Relaxed structures: LaNiBN

Films of LaNiBN with (100) faces were cut to different thicknesses. Each has the bulk's composition, and bare surfaces. The in-plane lattice was held at the bulk's, and all atoms relaxed.

LaNiBN (P4/nmm), relaxed in PBE (CP2K):
{"group": "P4/nmm", "origin": 2, "cell": {"a": 3.749, "c": 7.524}, "sites": [["B", "2c", 0.25, 0.25, 0.3565], ["La", "2c", 0.25, 0.25, 0.8241], ["N", "2c", 0.25, 0.25, 0.1632], ["Ni", "2b", 0.25, 0.75, 0.5]]}

The (100) surface of LaNiBN (P4/nmm), 3.7 Å film, relaxed in LDA (VASP):
8
Lattice="3.6973 0 0 0 7.2442 0 0 0 14.8501" pbc="T T F"
La 0 5.967 6.505
B 0 2.519 6.637
Ni 1.849 3.402 6.699
N 0 1.111 6.829
N 1.849 6.133 8.021
Ni 0 3.842 8.151
B 1.849 4.725 8.213
La 1.849 1.277 8.345

The (100) surface of LaNiBN (P4/nmm), 3.7 Å film, relaxed in PBE (CP2K):
8
Lattice="3.7491 0 0 0 7.5252 0 0 0 14.8501" pbc="T T F"
La 0 6.245 6.472
B 0 2.58 6.67
Ni 1.875 3.541 6.688
N 0 1.158 6.807
N 1.875 6.367 8.043
Ni 0 3.984 8.163
B 1.875 4.945 8.18
La 1.875 1.28 8.378

The (100) surface of LaNiBN (P4/nmm), 5.6 Å film, relaxed in LDA (VASP):
12
Lattice="3.6973 0 0 0 7.2442 0 0 0 16.7002" pbc="T T F"
N 0 1.191 6.565
B 0 2.56 6.561
La 0 5.981 6.555
Ni 1.849 3.553 6.72
La 1.849 1.295 8.35
Ni 0 3.697 8.35
B 1.849 4.693 8.35
N 1.849 6.137 8.35
Ni 1.849 3.553 9.98
N 0 1.191 10.135
B 0 2.56 10.14
La 0 5.981 10.145

The (100) surface of LaNiBN (P4/nmm), 5.6 Å film, relaxed in PBE (CP2K):
12
Lattice="3.7491 0 0 0 7.5252 0 0 0 16.7002" pbc="T T F"
N 0 1.232 6.518
La 0 6.24 6.513
B 0 2.606 6.576
Ni 1.875 3.706 6.718
La 1.875 1.313 8.35
Ni 0 3.839 8.35
B 1.875 4.928 8.35
N 1.875 6.387 8.35
Ni 1.875 3.706 9.982
B 0 2.606 10.124
N 0 1.232 10.182
La 0 6.24 10.187

The (100) surface of LaNiBN (P4/nmm), 7.4 Å film, relaxed in LDA (VASP):
16
Lattice="3.6973 0 0 0 7.2442 0 0 0 18.5504" pbc="T T F"
La 0 5.941 6.51
N 0 1.164 6.628
B 0 2.546 6.583
Ni 1.849 3.494 6.714
N 1.849 6.077 8.195
B 1.849 4.638 8.335
La 1.849 1.281 8.37
Ni 0 3.634 8.407
Ni 1.849 3.61 10.143
B 0 2.606 10.216
La 0 5.964 10.181
N 0 1.167 10.355
Ni 0 3.75 11.837
N 1.849 6.08 11.922
La 1.849 1.303 12.04
B 1.849 4.699 11.968

The (100) surface of LaNiBN (P4/nmm), 7.4 Å film, relaxed in PBE (CP2K):
16
Lattice="3.7491 0 0 0 7.5252 0 0 0 18.5504" pbc="T T F"
La 0 6.206 6.453
N 0 1.225 6.551
B 0 2.612 6.578
Ni 1.875 3.657 6.69
N 1.875 6.328 8.193
B 1.875 4.875 8.326
La 1.875 1.314 8.357
Ni 0 3.773 8.398
B 0 2.65 10.224
Ni 1.875 3.753 10.152
La 0 6.211 10.193
N 0 1.197 10.358
Ni 0 3.868 11.86
B 1.875 4.914 11.972
N 1.875 6.3 11.999
La 1.875 1.32 12.098
